Cubic RuNiSi from first principles

RuNiSi was modelled from PtNiSi (F-43m; itself made from NiSi2 by substitution) by replacing Pt by Co, then replacing Co by Ru.

Method
LDA: plane-wave DFT (our DFT code), gave the structure
SevenNet-l3i5: machine-learned potential, relaxed for itself
r2SCAN: meta-GGA DFT (our DFT code), relaxed for itself
PBE: plane-wave DFT (Quantum ESPRESSO), relaxed for itself

Computing times, on virtual CPUs of a shared Intel Xeon (Granite Rapids) server
Method | k-points | One run
LDA (our DFT code) | 13×13×13 | 23 s on 1 CPU
PBE (Quantum ESPRESSO) | 13×13×13 | not given
r2SCAN (our DFT code) | 13×13×13 | 14 s on 1 CPU
SevenNet-l3i5 | n/a | under 1 s on 1 CPU
One run is the wall time to compute the 3-atom cell from scratch, at fixed geometry with those k-points, plus any analysis of its bands, orbitals and charges, which differs between methods.

A machine-learned potential finds that this structure, once disturbed, distorts and gains at least 528 meV per atom. The properties listed below are for a state with no moment on Ni.

Structure
The crystal is cubic (F-43m). Its primitive cell in extended XYZ format, in Å:
3
Lattice="0 2.7064 2.7064 2.7064 0 2.7064 2.7064 2.7064 0" pbc="T T T"
Si 4.06 4.06 4.06
Ni 0 0 0
Ru 1.353 1.353 1.353

Stability
At 0 K, LDA finds almost no stiffness against one strain, though r2SCAN finds no imaginary vibration at the zone centre. In LDA it is unstable against its elements.

Properties
Formation energy (eV/atom): LDA gives 0.027, SevenNet-l3i5 gives −0.015, r2SCAN gives 0.044, PBE gives 0.066
Volume per atom (Å³): LDA gives 13.22, SevenNet-l3i5 gives 13.66, r2SCAN gives 13.64, PBE gives 13.98
Bulk modulus (GPa): SevenNet-l3i5 gives 323, r2SCAN gives 210
Shear modulus (GPa): SevenNet-l3i5 gives 11, r2SCAN gives 8
Highest TO phonon at Γ (cm⁻¹): LDA gives 296, SevenNet-l3i5 gives 312, r2SCAN gives 292, PBE gives 280

It has no band gap in LDA.